Na2Y2Sn5Sb3 (Cm)

Na2Y2Sn5Sb3 was derived from NaYSb4 (Pm; itself made from CaSb2 by substitution) by replacing 62.5% of the Sb by Sn in an ordered pattern.

The geometry is from PBEsol (VASP, 450 eV cutoff) under symmetry constraints. Values from the machine-learned potential PET-MAD-S 1.6 follow a separate relaxation.

Computing times, on virtual CPUs of a shared server
Method | k-points | One run
PBEsol (VASP) | 6×6×4 | 2.8 min on 6 CPUs
r2SCAN (VASP) | 6×6×4 | 6.4 min on 8 CPUs
PET-MAD-S 1.6 | n/a | under 1 s on 1 CPU
One run is the wall time to compute the 12-atom cell from scratch, at fixed geometry with those k-points, plus any analysis of its bands, orbitals and charges, which differs between methods.

A machine-learned potential finds that this structure, once disturbed, distorts and gains at least 11 meV per atom. The density of states is a broadened average over interpolated bands, and can be 20% or more from the value at the Fermi level itself.

Method | Formation energy (eV/atom) | Volume per atom (Å³) | Density of states within 0.4 eV of E_F (states/eV per atom)
PBEsol | −0.409 | 25.77 | 0.49
PET-MAD-S 1.6 | −0.424 | 27.59 | n/a

It has no band gap in PBEsol.

At 0 K, PET-MAD-S 1.6 finds almost no stiffness against one strain.

The crystal is monoclinic (Cm). Its primitive cell in extended XYZ format, in Å:
12
Lattice="-4.5084 4.3533 0.082 -4.5084 -4.3533 0.082 2.3886 0 7.8346" pbc="T T T"
Na -3.266 -2.177 5.5
Na -3.311 2.177 5.513
Y -7.848 -0.003 2.566
Y -3.339 0.003 2.484
Sb -5.634 -0.011 0.239
Sb -1.125 0.011 0.157
Sb -5.586 2.177 3.011
Sn -0.984 2.177 7.796
Sn -1.012 -2.177 7.798
Sn -1.041 0.033 5.004
Sn -5.549 -0.033 5.086
Sn -5.582 -2.177 2.921